Relaxed structures: Li3As

One point defect at a time was put into Li3As: As vacancy; Li interstitial; Ar interstitial. The perfect cell has 24 atoms. Its lattice was held, and the atoms relaxed.

Li3As (P63/mmc), relaxed in r2SCAN (VASP):
{"group": "P6_3/mmc", "cell": {"a": 4.342, "c": 7.766}, "sites": [["As", "2c", "1/3", "2/3", 0.25], ["Li", "2b", 0, 0, 0.25], ["Li", "4f", "1/3", "2/3", 0.5851]]}

Li3As (P63/mmc), relaxed in TPSS (VASP):
{"group": "P6_3/mmc", "cell": {"a": 4.38, "c": 7.815}, "sites": [["As", "2c", "1/3", "2/3", 0.25], ["Li", "2b", 0, 0, 0.25], ["Li", "4f", "1/3", "2/3", 0.584]]}

A neutral As vacancy in Li3As (P63/mmc), 24-atom cell, spin-polarized, relaxed in r2SCAN (VASP):
{"group": "P-62m", "cell": {"a": 7.521, "c": 7.766}, "sites": [["As", "2d", "1/3", "2/3", 0.5], ["As", "3f", 0, 0.3344, 0], ["Li", "2e", 0, 0, 0.1675], ["Li", "3f", 0, 0.6671, 0], ["Li", "3g", 0, 0.7036, 0.5], ["Li", "4h", "1/3", "2/3", 0.1622], ["Li", "6i", 0, 0.372, 0.3261]]}

A neutral As vacancy in Li3As (P63/mmc), 24-atom cell, spin-polarized, relaxed in PBEsol (GPAW):
{"group": "P-62m", "cell": {"a": 7.547, "c": 7.778}, "sites": [["As", "2c", "1/3", "2/3", 0], ["As", "3g", 0, 0.3345, 0.5], ["Li", "2e", 0, 0, 0.3294], ["Li", "3f", 0, 0.7074, 0], ["Li", "3g", 0, 0.6687, 0.5], ["Li", "4h", "1/3", "2/3", 0.3381], ["Li", "6i", 0, 0.375, 0.1739]]}

A neutral Li interstitial in Li3As (P63/mmc), 24-atom cell, spin-polarized, relaxed in r2SCAN (VASP):
{"group": "C2", "cell": {"a": 7.521, "b": 13.027, "c": 7.766, "beta": 90.0}, "sites": [["As", "4c", 0.1629, 0.1613, 0.2579], ["As", "4c", 0.163, 0.8346, 0.2576], ["As", "4c", 0.1729, 0.498, 0.2568], ["Li", "2b", 0, 0.9985, 0.5], ["Li", "4c", 0.0004, 0.9979, 0.8194], ["Li", "4c", 0.0005, 0.3315, 0.7536], ["Li", "4c", 0.0007, 0.6645, 0.7546], ["Li", "4c", 0.1552, 0.4985, 0.5891], ["Li", "4c", 0.1662, 0.1636, 0.9229], ["Li", "4c", 0.1662, 0.8314, 0.9228], ["Li", "4c", 0.1687, 0.4976, 0.9218], ["Li", "4c", 0.1719, 0.8256, 0.5919], ["Li", "4c", 0.1728, 0.1702, 0.5924]]}

A neutral Li interstitial in Li3As (P63/mmc), 24-atom cell, spin-polarized, relaxed in PBEsol (GPAW):
{"group": "C2", "cell": {"a": 7.547, "b": 13.072, "c": 7.778, "beta": 90.0}, "sites": [["As", "4c", 0.162, 0.1599, 0.2562], ["As", "4c", 0.162, 0.8359, 0.2562], ["As", "4c", 0.176, 0.4979, 0.2562], ["Li", "2b", 0, 0.998, 0.5], ["Li", "4c", 0, 0.9979, 0.1797], ["Li", "4c", 0, 0.3312, 0.2471], ["Li", "4c", 0, 0.6646, 0.7529], ["Li", "4c", 0.1561, 0.4979, 0.5898], ["Li", "4c", 0.1649, 0.4979, 0.9224], ["Li", "4c", 0.1676, 0.1655, 0.9224], ["Li", "4c", 0.1676, 0.8303, 0.9224], ["Li", "4c", 0.1719, 0.826, 0.5898], ["Li", "4c", 0.172, 0.1699, 0.5898]]}

A neutral Li interstitial in Li3As (P63/mmc), 24-atom cell, spin-polarized, relaxed in TPSS (VASP):
{"group": "C2", "cell": {"a": 7.586, "b": 13.14, "c": 7.815, "beta": 90.0}, "sites": [["As", "4c", 0.1624, 0.8358, 0.256], ["As", "4c", 0.1625, 0.1601, 0.2559], ["As", "4c", 0.176, 0.4979, 0.256], ["Li", "2b", 0, 0.9973, 0.5], ["Li", "4c", 0.0001, 0.3313, 0.2475], ["Li", "4c", 0.0002, 0.9981, 0.1806], ["Li", "4c", 0.0002, 0.6645, 0.2464], ["Li", "4c", 0.1557, 0.498, 0.5892], ["Li", "4c", 0.1648, 0.4978, 0.923], ["Li", "4c", 0.1675, 0.1657, 0.923], ["Li", "4c", 0.1676, 0.8305, 0.9228], ["Li", "4c", 0.172, 0.1699, 0.5894], ["Li", "4c", 0.1723, 0.8255, 0.5892]]}

A neutral Ar interstitial in Li3As (P63/mmc), 24-atom cell, relaxed in r2SCAN (VASP):
{"group": "P-3", "cell": {"a": 7.521, "c": 7.766}, "sites": [["Ar", "1b", 0, 0, 0.5], ["As", "6g", 0.0007, 0.6575, 0.241], ["Li", "2c", 0, 0, 0.2], ["Li", "2d", "1/3", "2/3", 0.1852], ["Li", "2d", "1/3", "2/3", 0.7218], ["Li", "6g", 0.0287, 0.6722, 0.9141], ["Li", "6g", 0.0461, 0.3714, 0.4124]]}

A neutral Ar interstitial in Li3As (P63/mmc), 24-atom cell, relaxed in PBEsol (GPAW):
{"group": "P-3", "cell": {"a": 7.547, "c": 7.778}, "sites": [["Ar", "1a", 0, 0, 0], ["As", "6g", 0.0007, 0.3427, 0.7416], ["Li", "2c", 0, 0, 0.304], ["Li", "2d", "1/3", "2/3", 0.2132], ["Li", "2d", "1/3", "2/3", 0.6754], ["Li", "6g", 0.033, 0.3591, 0.4136], ["Li", "6g", 0.0517, 0.6763, 0.9124]]}

A neutral Ar interstitial in Li3As (P63/mmc), 24-atom cell, relaxed in TPSS (VASP):
{"group": "P-3", "cell": {"a": 7.586, "c": 7.815}, "sites": [["Ar", "1b", 0, 0, 0.5], ["As", "6g", 0.0007, 0.6573, 0.2412], ["Li", "2c", 0, 0, 0.1969], ["Li", "2d", "1/3", "2/3", 0.1765], ["Li", "2d", "1/3", "2/3", 0.7141], ["Li", "6g", 0.0342, 0.6742, 0.9139], ["Li", "6g", 0.0537, 0.3771, 0.4129]]}
